Computed properties of Mg2ZrTiO6 (Fm-3m)

This crystal was built from Ba2ZrTiO6 (Imm2; itself made from BaTiO3 by substitution) by replacing Ba by Mg.

How was it computed?
PBEsol: plane-wave DFT (VASP), gave the structure
HSE06: hybrid DFT (our DFT code), at the PBEsol geometry
MACE-MPA-0: machine-learned potential, relaxed for itself
AM05: plane-wave DFT (ABINIT), at the PBEsol geometry

Computing times, on virtual CPUs of a shared Intel Xeon (Granite Rapids) server
Method | k-points | One run
PBEsol (VASP) | 6×6×6 | not given
AM05 (ABINIT) | 6×6×6 | 6.5 min on 2 CPUs
HSE06 (our DFT code) | 3×3×3 | not given
MACE-MPA-0 | n/a | under 1 s on 1 CPU
One run is the wall time to compute the 10-atom cell from scratch, at fixed geometry with those k-points, plus any analysis of its bands, orbitals and charges, which differs between methods.

A machine-learned potential finds that this structure, once disturbed, distorts and gains at least 482 meV per atom.

Where are the atoms?
The crystal is cubic (Fm-3m). Its primitive cell in extended XYZ format, in Å:
10
Lattice="-2.7838 3.9369 2.7838 0 0 5.5676 2.7838 3.9369 2.7838" pbc="T T T"
O -1.434 3.937 6.94
O 1.434 3.937 6.94
O 0 5.965 8.374
O 1.434 3.937 4.24
O -1.434 3.937 4.24
O 0 1.909 2.806
Ti 0 0 2.806
Zr 0 3.937 2.806
Mg 0 5.905 5.59
Mg 0 1.968 5.59

Zr has 6 O at 2.03 Å; Ti has 6 O at 1.91 Å.

What does the calculation predict?
Property | Method and value
Band gap (eV) | PBEsol gives 1.13, HSE06 gives 2.52, AM05 gives 1.24
Formation energy (eV/atom) | PBEsol gives −2.605, MACE-MPA-0 gives −2.605
Volume per atom (Å³) | PBEsol gives 12.20, MACE-MPA-0 gives 12.69
Harmonic-mean electron mass (m_e) | PBEsol gives 0.272
Highest TO phonon at Γ (cm⁻¹) | PBEsol gives 924, MACE-MPA-0 gives 889

In PBEsol the gap is direct; the valence edge is mainly O p; the conduction edge is mainly Mg s.

What is known of its stability?
At 0 K, PBEsol finds it unstable, with imaginary vibration at the zone centre (down to 308i cm⁻¹).